Crystal record: Sr2Ca2Mn9O17 (C2)

The starting structure is that of Ca4Fe9O17 (C2), with Fe replaced by Mn, and the Ca on one of its sites replaced by Sr.

VASP relaxed the atoms and the lattice in PBE+U, with PBE PAW potentials (O, Ca_pv, Mn_pv, Sr_sv), a 520 eV cutoff, Gaussian smearing of 0.05 eV, U = 3.9 eV on Mn d and 4×4×2 k-points along the computed cell's own vectors. r2SCAN was run once at that geometry, with no U, from the same starting spins. The spins are collinear and spin–orbit coupling is left out, so no moment has an orbital part. An atom's moment is the part within a sphere round it, so the atoms' moments needn't add up to the cell's. In a test, such moments on V to Ni lay typically 0.2 to 0.4 μB from measured ordered moments. In a test, a search of spin orders like the one below ended with antiparallel spins for three in four known antiferromagnets, and with parallel ones for seven in eight ferromagnets.

Computing times, on virtual CPUs of a shared Intel Xeon server
Method | k-points | Work | Runs | Total CPU time
PBE+U (VASP) | 4×4×2 | 1 cell of 30 atoms, relaxed | 6 | 8.6 h
r2SCAN (VASP) | 4×4×2 | 1 cell of 30 atoms, fixed geometry | 1 | 2.4 h
A total includes any relaxation, mostly from another method's geometry, and further runs for band edges, spin states, other properties or references, whose cells and meshes can differ.

A machine-learned potential finds that the relaxed structure, once disturbed, distorts and gains about 6 meV per atom or more. In a metal, r2SCAN tends to overstate moments. The PBE+U formation energy is against the pure elements, each relaxed by the same method but with no U on Mn. It includes the fitted corrections of Wang et al. (2021) that the Materials Project uses: −0.687 eV for each O and −1.668 eV for each Mn. In a test on known compounds, such values lay typically 0.05 eV per atom from measured enthalpies, and over 0.18 in one case of ten. It doesn't show whether the crystal is stable against other compounds.

The crystal is monoclinic (C2). Its 30-atom cell in fractional coordinates:
a, b, c = 6.219, 6.219, 11.617 Å; α, β, γ = 97.68°, 97.68°, 59.66°
O 0.8356 0.8262 0.9833
O 0.1738 0.1644 0.0167
O 0.8244 0.1608 0.8334
O 0.8392 0.1756 0.1666
O 0.1726 0.422 0.834
O 0.578 0.8274 0.166
O 0.4367 0.8176 0.8342
O 0.1824 0.5633 0.1658
O 0.503 0.497 0
O 0.5652 0.0845 0.591
O 0.9155 0.4348 0.409
O 0.1194 0.6298 0.6014
O 0.3702 0.8806 0.3986
O 0.8797 0.9203 0.4097
O 0.0797 0.1203 0.5903
O 0.4126 0.3883 0.4131
O 0.6117 0.5874 0.5869
Ca 0.4601 0.4592 0.7518
Ca 0.5408 0.5399 0.2482
Mn 0.5067 0.8242 0
Mn 0.1758 0.4933 0
Mn 0.8335 0.1665 0
Mn 0.1334 0.1249 0.7773
Mn 0.8751 0.8666 0.2227
Mn 0.7333 0.762 0.4919
Mn 0.238 0.2667 0.5081
Mn 0.2438 0.7562 0.5
Mn 0.7449 0.2551 0.5
Sr 0.2115 0.1997 0.239
Sr 0.8003 0.7885 0.761

Spin moments in μB, in the same order of atoms:
PBE+U: −0.07 −0.07 −0.03 −0.03 −0.04 −0.04 −0.03 −0.03 −0.10 −0.04 −0.04 0.04 0.04 −0.09 −0.09 −0.07 −0.07 0.02 0.02 3.93 3.93 3.94 4.44 4.44 3.93 3.93 3.86 3.97 0.01 0.01
r2SCAN: 0.01 0.01 0.04 0.04 0.03 0.03 0.03 0.03 −0.02 0.03 0.03 0.11 0.11 −0.03 −0.03 0.00 0.00 0.03 0.03 3.76 3.76 3.78 4.28 4.28 3.80 3.80 3.67 3.84 0.01 0.01

Net spin moment of the 30-atom cell: PBE+U gives 37.00 μB, r2SCAN gives 37.00 μB
Formation energy: PBE+U gives −2.349 eV/atom
Volume: PBE+U gives 12.77 Å³ per atom

In PBE+U the state given has parallel spins, and no gap or one of under 0.1 eV. Its spins started with sizes of 5 μB on Mn. The crystal was first relaxed from a start with parallel spins, and two other patterns of signs were then tried at that geometry. The first state is the one given. The nearest other had antiparallel spins that don't cancel, with a net moment of 2.54 μB for this cell, and lay 42 meV per atom of Mn above it. An order that wasn't tried may lie lower. The relaxation kept the symmetry of the atoms and their starting spins. Any distortions of under 0.02 Å were then averaged out.